Relaxed structures: Ge4Si3C

In Ge4Si3C, one Si atom in 12 (site 1 of 3) was replaced by Al, Ga or Sn. All runs used one cell of 32 atoms, in which the atoms and the lattice relaxed.

Ge4Si3C (R3m), relaxed in PBEsol (GPAW):
{"group": "R3m", "cell": {"a": 3.753, "c": 37.338}, "sites": [["C", "3a", 0, 0, 0.3743], ["Ge", "3a", 0, 0, 0.1184], ["Ge", "3a", 0, 0, 0.3202], ["Ge", "3a", 0, 0, 0.8109], ["Ge", "3a", 0, 0, 0.8761], ["Si", "3a", 0, 0, 0.0543], ["Si", "3a", 0, 0, 0.5667], ["Si", "3a", 0, 0, 0.6292]]}

Al substituting for Si (site 1 of 3) in Ge4Si3C (R3m), 1 in 12, relaxed in PBEsol (GPAW):
{"group": "R3m", "cell": {"a": 7.478, "c": 37.636}, "sites": [["Al", "3a", 0, 0, 0.0528], ["C", "3a", 0, 0, 0.3742], ["C", "9b", 0.0208, 0.5104, 0.3741], ["Ge", "3a", 0, 0, 0.1177], ["Ge", "3a", 0, 0, 0.3211], ["Ge", "3a", 0, 0, 0.8119], ["Ge", "3a", 0, 0, 0.8767], ["Ge", "9b", 0.0012, 0.5006, 0.876], ["Ge", "9b", 0.0024, 0.5012, 0.8113], ["Ge", "9b", 0.0065, 0.5032, 0.3206], ["Ge", "9b", 0.1671, 0.3342, 0.4514], ["Si", "3a", 0, 0, 0.5656], ["Si", "3a", 0, 0, 0.6268], ["Si", "9b", 0.0007, 0.5003, 0.6297], ["Si", "9b", 0.1667, 0.3333, 0.9008], ["Si", "9b", 0.1767, 0.3534, 0.3873]]}

Ga substituting for Si (site 1 of 3) in Ge4Si3C (R3m), 1 in 12, relaxed in PBEsol (GPAW):
{"group": "R3m", "cell": {"a": 7.494, "c": 37.59}, "sites": [["C", "3a", 0, 0, 0.3741], ["C", "9b", 0.0272, 0.5136, 0.3738], ["Ga", "3a", 0, 0, 0.0541], ["Ge", "3a", 0, 0, 0.1185], ["Ge", "3a", 0, 0, 0.321], ["Ge", "3a", 0, 0, 0.812], ["Ge", "3a", 0, 0, 0.8768], ["Ge", "9b", 0.0009, 0.5004, 0.8111], ["Ge", "9b", 0.0014, 0.5007, 0.876], ["Ge", "9b", 0.0068, 0.5034, 0.3205], ["Ge", "9b", 0.1676, 0.3351, 0.4513], ["Si", "3a", 0, 0, 0.5654], ["Si", "3a", 0, 0, 0.6266], ["Si", "9b", 0.0007, 0.5004, 0.6298], ["Si", "9b", 0.1667, 0.3334, 0.9008], ["Si", "9b", 0.1776, 0.3552, 0.3872]]}

Sn substituting for Si (site 1 of 3) in Ge4Si3C (R3m), 1 in 12, relaxed in PBEsol (GPAW):
{"group": "R3m", "cell": {"a": 7.567, "c": 37.438}, "sites": [["C", "3a", 0, 0, 0.6257], ["C", "9b", 0.1867, 0.3733, 0.9603], ["Ge", "3a", 0, 0, 0.1224], ["Ge", "3a", 0, 0, 0.1873], ["Ge", "3a", 0, 0, 0.6791], ["Ge", "3a", 0, 0, 0.8775], ["Ge", "9b", 0.0055, 0.5027, 0.1891], ["Ge", "9b", 0.0055, 0.5028, 0.8817], ["Ge", "9b", 0.1671, 0.3342, 0.4571], ["Ge", "9b", 0.1706, 0.3413, 0.0141], ["Si", "3a", 0, 0, 0.3738], ["Si", "3a", 0, 0, 0.435], ["Si", "9b", 0.0007, 0.5004, 0.4327], ["Si", "9b", 0.0008, 0.5004, 0.3699], ["Si", "9b", 0.0267, 0.5133, 0.9461], ["Sn", "3a", 0, 0, 0.9465]]}
